Computed properties of In2B3P3As2 (R3m)

This crystal was derived from In2Ga3P3As2 (R3m; itself made from GaP by substitution) by replacing Ga by B.

We optimised the atoms and lattice with plane-wave r2SCAN, keeping the symmetry. For comparison we relaxed it with PBEsol and the machine-learned potential PET-OMAD-S.

Computing times, on virtual CPUs of a shared AMD EPYC server
Method | k-points | One run
r2SCAN | 9×9×9 | 2.8 min on 1 CPU
PBEsol | 9×9×9 | 2 min on 1 CPU
HSE06 | 5×5×5 | 2.8 min on 2 CPUs
HISS | 5×5×5 | 3.3 min on 2 CPUs
PET-OMAD-S | n/a | under 1 s on 1 CPU
One run is the wall time to compute the 10-atom cell from scratch, at fixed geometry with those k-points, plus any analysis of its bands, orbitals and charges, which differs between methods.

An atom moved by 1.3 Å as the cell relaxed, so its bonds may not be those that it was built with. The cell's proportions changed by 49% as it relaxed. A machine-learned potential finds that this structure, once disturbed, distorts and gains at least 141 meV per atom. The formation energy's elemental references include orthorhombic P. The density of states is a broadened average over interpolated bands, and can be 20% or more from the value at the Fermi level itself.

Method | Formation energy (eV/atom) | Volume per atom (Å³) | Density of states at E_F (states/eV per atom) | Highest phonon at Γ (cm⁻¹)
r2SCAN | 0.013 | 17.50 | 0.24 | n/a
PBEsol | 0.037 | 16.72 | 0.27 | 800
PET-OMAD-S | 0.057 | 16.76 | n/a | 752

It has no band gap in r2SCAN, and the states at the Fermi level are mainly As p, In p and P p.

At 0 K, PBEsol finds a vibration that is very soft or unstable.

data_In2B3P3As2
_symmetry_space_group_name_H-M 'R3m'
_symmetry_Int_Tables_number 160
_cell_length_a 3.177
_cell_length_b 3.177
_cell_length_c 60.082
_cell_angle_alpha 90
_cell_angle_beta 90
_cell_angle_gamma 120
loop_
_atom_site_label
_atom_site_fract_x
_atom_site_fract_y
_atom_site_fract_z
P1 0 0 0.4674
P2 0 0 0.8442
P3 0 0 0.2209
B1 0 0 0.9999
B2 0 0 0.8115
B3 0 0 0.1889
As1 0 0 0.0338
As2 0 0 0.6534
In1 0 0 0.4229
In2 0 0 0.6071